Monoclinic KNaZn3O4 from first principles

The starting structure is a calculated one, made by putting other elements into a structure from the Materials Project or the Crystallography Open Database and relaxing it with the learned potential PET-OMat.

r2SCAN: meta-GGA DFT (VASP), gave the structure
HSE06: hybrid DFT (VASP), at the r2SCAN geometry
PBEsol: plane-wave DFT (VASP), relaxed for itself
MACE-MPA-0: machine-learned potential, relaxed for itself

Computing times, on virtual CPUs of a shared AMD EPYC server
Method | k-points | One run
r2SCAN (VASP) | 7×7×7 | not given
r2SCAN (GPAW) | 7×7×7 | 27 min on 8 CPUs
PBEsol (VASP) | 7×7×7 | not given
mBJ (VASP) | 7×7×7 | not given
TM (VASP) | 7×7×7 | not given
HSE06 (VASP) | 4×4×4 | not given
MACE-MPA-0 | n/a | under 1 s on 1 CPU
One run is the wall time to compute the 9-atom cell from scratch, at fixed geometry with those k-points, plus any analysis of its bands, orbitals and charges, which differs between methods.

The crystal is monoclinic, Cm (No. 8), with a = 11.830 Å, b = 3.370 Å, c = 8.359 Å, β = 133.5°. Its sites are O 2a (0.7825, 0, 0.375), 2a (0.5977, 0, 0.811), 2a (0.3779, 0, 0.144), 2a (0.2715, 0, 0.679); Na 2a (0.6266, 0, 0.455); K 2a (0.0018, 0, 0.002); Zn 2a (0.8102, 0, 0.175), 2a (0.3668, 0, 0.557), 2a (0.1902, 0, 0.810). Na has 4 O at 2.20 to 2.36 Å; Zn has 4 O at 1.89 to 2.24 Å.

At 0 K, MACE-MPA-0 finds no imaginary vibration in a supercell of 18 atoms.

Property | r2SCAN | HSE06 | PBEsol | MACE-MPA-0
Band gap (eV) | 1.68 | 2.83 | 1.13 | n/a
Formation energy (eV/atom) | −1.615 | n/a | −1.451 | −1.528
Volume per atom (Å³) | 13.42 | n/a | 13.42 | 14.16
Bulk modulus (GPa) | n/a | n/a | n/a | 73
Harmonic-mean electron mass (m_e) | 0.293 | n/a | 0.250 | n/a

In r2SCAN the gap is direct; the valence edge is mainly O p and Zn d; the conduction edge is mainly Zn s and O s.